Relaxed structures: SiO2

A uniaxial stress strained SiO2 along [110]. Positive strain is tensile. The atoms and the rest of the lattice relaxed, so that the only stress is the imposed one.

SiO2 (P43212), -2% uniaxial strain along [110], relaxed in PBE (GPAW):
{"group": "C222_1", "cell": {"a": 7.033, "b": 7.191, "c": 7.064}, "sites": [["O", "8c", 0.0631, 0.173, 0.0685], ["O", "8c", 0.1749, 0.4345, 0.3181], ["Si", "4a", 0.1976, 0, 0], ["Si", "4b", 0, 0.3002, 0.25]]}

SiO2 (P43212), -1% uniaxial strain along [110], relaxed in PBE (GPAW):
{"group": "C222_1", "cell": {"a": 7.104, "b": 7.184, "c": 7.069}, "sites": [["O", "8c", 0.0657, 0.172, 0.0697], ["O", "8c", 0.1729, 0.433, 0.3195], ["Si", "4a", 0.1998, 0, 0], ["Si", "4b", 0, 0.2991, 0.25]]}

SiO2 (P43212), +1% uniaxial strain along [110], relaxed in PBE (GPAW):
{"group": "C222_1", "cell": {"a": 7.174, "b": 7.248, "c": 7.085}, "sites": [["O", "8c", 0.0703, 0.331, 0.9272], ["O", "8c", 0.1697, 0.0713, 0.6774], ["Si", "4a", 0.2035, 0.5, 0], ["Si", "4b", 0, 0.2044, 0.75]]}

SiO2 (P43212), +2% uniaxial strain along [110], relaxed in PBE (GPAW):
{"group": "C222_1", "cell": {"a": 7.167, "b": 7.32, "c": 7.087}, "sites": [["O", "8c", 0.0718, 0.3329, 0.9258], ["O", "8c", 0.1687, 0.0738, 0.6761], ["Si", "4a", 0.2046, 0.5, 0], ["Si", "4b", 0, 0.2064, 0.75]]}

SiO2 (P43212), +2% uniaxial strain along [110], other dimensions held, relaxed in PBE (GPAW):
{"group": "C222_1", "cell": {"a": 7.176, "b": 7.32, "c": 7.074}, "sites": [["O", "8c", 0.0719, 0.3328, 0.926], ["O", "8c", 0.1686, 0.0737, 0.6763], ["Si", "4a", 0.2046, 0.5, 0], ["Si", "4b", 0, 0.2063, 0.75]]}
